Relaxed structures: AuI

In AuI, one Au atom in 16 was replaced by Mg, Ni or Zn. All runs used one cell of 32 atoms, in which the atoms and the lattice relaxed.

AuI (Fddd), relaxed in r2SCAN+rVV10:
{"group": "Fddd", "origin": 2, "cell": {"a": 8.915, "b": 9.548, "c": 12.845}, "sites": [["Au", "16c", 0, 0, 0], ["I", "16f", 0.125, 0.3249, 0.625]]}

AuI (Fddd), relaxed in rVV10:
{"group": "Fddd", "origin": 2, "cell": {"a": 9.066, "b": 9.645, "c": 12.915}, "sites": [["Au", "16c", 0, 0, 0], ["I", "16f", 0.125, 0.321, 0.625]]}

Ni substituting for Au in AuI (Fddd), 1 in 16, spin-polarized, relaxed in r2SCAN+rVV10:
32
Lattice="-9.4583 0.5254 -0.0822 -4.296 -8.5664 -6.5395 -4.1757 -8.5619 6.461" pbc="T T T"
Au -10.245 -9.465 -4.944
Au -7.832 -7.271 -4.896
I -13.976 -10.222 -3.556
I -8.419 -10.492 -3.408
I -3.878 -6.393 -3.384
I -9.585 -6.123 -3.392
Au -12.326 -9.281 -1.826
Au -7.316 -13.991 -1.68
Au -10.06 -11.461 -1.696
Au -5.495 -7.396 -1.675
Au -10.388 -2.805 -1.736
Au -8.122 -4.985 -1.606
I -11.536 -12.639 0.033
I -15.274 -12.306 -0.038
I -7.112 -8.399 0.034
I -10.863 -8.143 -0.04
I -1.947 0.072 0.011
I -7.592 0.275 -0.014
I -2.571 -4.3 0.058
I -6.472 -4.044 0.124
Au -9.753 -13.775 1.524
Au -12.616 -6.995 1.464
Au -10.203 -4.801 1.512
Au -7.583 -11.677 1.556
Au -5.413 -9.578 1.587
Ni -8.076 -2.85 1.554
I -13.087 -10.189 2.996
I -9.35 -10.522 3.067
I -8.56 -5.975 3.122
I -4.747 -6.297 3.179
Au -7.85 -9.362 4.791
Au -10.164 -7.131 4.784

Ni substituting for Au in AuI (Fddd), 1 in 16, spin-polarized, relaxed in rVV10:
32
Lattice="-9.4698 0.5768 -0.1023 -4.2665 -8.5601 -6.7372 -4.1212 -8.5462 6.6271" pbc="T T T"
I -6.144 -8.442 -6.699
Au -10.187 -9.475 -5.116
Au -7.897 -7.29 -5.094
I -13.927 -10.146 -3.684
I -8.301 -10.48 -3.535
I -3.856 -6.372 -3.522
I -9.637 -6.075 -3.533
Au -12.317 -9.173 -1.864
Au -9.915 -11.492 -1.753
Au -10.481 -2.687 -1.825
Au -7.392 -13.911 -1.744
Au -5.463 -7.378 -1.738
Au -8.079 -5.006 -1.714
I -15.237 -12.278 -0.102
I -11.528 -12.548 0.002
I -7.07 -8.383 0.047
I -10.76 -8.104 -0.045
I -7.615 0.251 -0.04
I -2.625 -4.275 0.059
I -6.47 -4.032 0.106
Au -12.499 -6.889 1.516
Au -10.209 -4.703 1.538
Au -9.758 -13.735 1.559
Au -7.524 -11.651 1.576
Au -5.29 -9.567 1.593
Ni -8.065 -2.809 1.58
I -12.99 -10.177 3.047
I -9.28 -10.447 3.151
I -4.783 -6.313 3.223
I -8.515 -5.87 3.199
Au -7.656 -9.391 4.895
Au -10.126 -7.082 4.893
